Relaxed structures: CuOF

In CuOF, every O atom was replaced by S or Se. Each began in the structure of CuOF, and the atoms and the lattice relaxed within its symmetry.

CuOF (C2/m), spin-polarized, unstable to distortion according to a learned potential, relaxed in r2SCAN+D3(BJ) (doubtful):
{"group": "C2/m", "cell": {"a": 4.254, "b": 4.891, "c": 6.924, "beta": 103.14}, "sites": [["Cu", "4i", 0.1848, 0, 0.3232], ["F", "4i", 0.2103, 0.5, 0.3813], ["O", "4i", 0.1472, 0, 0.0546]]}

CuOF (C2/m), spin-polarized, unstable to distortion according to a learned potential, relaxed in rVV10:
{"group": "C2/m", "cell": {"a": 4.372, "b": 5.019, "c": 6.952, "beta": 102.71}, "sites": [["Cu", "4i", 0.1885, 0, 0.3231], ["F", "4i", 0.2116, 0.5, 0.3815], ["O", "4i", 0.1471, 0, 0.0533]]}

CuSF (C2/m), relaxed in rVV10:
{"group": "C2/m", "cell": {"a": 4.774, "b": 5.34, "c": 7.368, "beta": 97.56}, "sites": [["Cu", "4i", 0.2023, 0, 0.3449], ["F", "4i", 0.2362, 0.5, 0.3904], ["S", "4i", 0.2031, 0, 0.057]]}

CuSeF (C2/m), unstable to distortion according to a learned potential, relaxed in rVV10:
{"group": "C2/m", "cell": {"a": 5.356, "b": 5.239, "c": 7.425, "beta": 90.74}, "sites": [["Cu", "4i", 0.1929, 0.5, 0.6535], ["F", "4i", 0.2103, 0.5, 0.3938], ["Se", "4i", 0.2418, 0, 0.0479]]}
